Crystal record: Ta3W2Mo4 (P-3m1)

The starting structure is a calculated one from the Alexandria database (agm005623198).

Structure relaxed by r2SCAN in our DFT code. Also run on that structure: optB88-vdW (VASP). Relaxed separately: the hybrid HSE06 (our DFT code) and the machine-learned potential MACE-MPA-0.

Computing times, on virtual CPUs of a shared Intel Xeon server
Method | k-points | One run
r2SCAN (our DFT code) | 9×9×4 | 85 s on 1 CPU
r2SCAN (VASP) | 9×9×4 | not given
optB88-vdW (VASP) | 9×9×4 | not given
r2SCAN (our DFT code, second run) | 9×9×4 | 63 s on 1 CPU
HSE06 (our DFT code) | 9×9×4 | 74 s on 8 CPUs
MACE-MPA-0 | n/a | under 1 s on 1 CPU
One run is the wall time to compute the 9-atom cell from scratch, at fixed geometry with those k-points, plus any analysis of its bands, orbitals and charges, which differs between methods.

HSE06 tends to make a metal's bands too wide and its moments too large, so a GGA is often nearer to measurement. The density of states is a broadened average over interpolated bands, and can be 20% or more from the value at the Fermi level itself.

Property | r2SCAN | HSE06 | MACE-MPA-0 | optB88-vdW
Formation energy (eV/atom) | −0.136 | −0.149 | −0.132 | n/a
Volume per atom (Å³) | 16.35 | 16.21 | 16.50 | n/a
Bulk modulus (GPa) | n/a | n/a | 320 | n/a
Density of states at E_F (states/eV per atom) | 0.45 | 0.35 | n/a | 0.52

It has no band gap in r2SCAN, and the states at the Fermi level are mainly Mo d and Ta d. It has none in HSE06 either. With 11×11×5 k-points in place of 9×9×4, r2SCAN gives a density of states at E_F of 0.41 states/eV per atom.

At 0 K, MACE-MPA-0 finds no imaginary vibration in a supercell of 72 atoms.

The crystal is trigonal (P-3m1). Its primitive cell in JSON:
{"lattice_angstrom": [[4.521, 0.0, 0.0], [-2.2605, 3.9153, 0.0], [0.0, 0.0, 8.3126]], "species": ["Mo", "Mo", "Mo", "Mo", "Ta", "Ta", "Ta", "W", "W"], "fractional": [[0.0, 0.0, 0.3345], [0.0, 0.0, 0.6655], [0.3333, 0.6667, 0.1102], [0.6667, 0.3333, 0.8898], [0.0, 0.0, 0.0], [0.3333, 0.6667, 0.4383], [0.6667, 0.3333, 0.5617], [0.3333, 0.6667, 0.7815], [0.6667, 0.3333, 0.2185]]}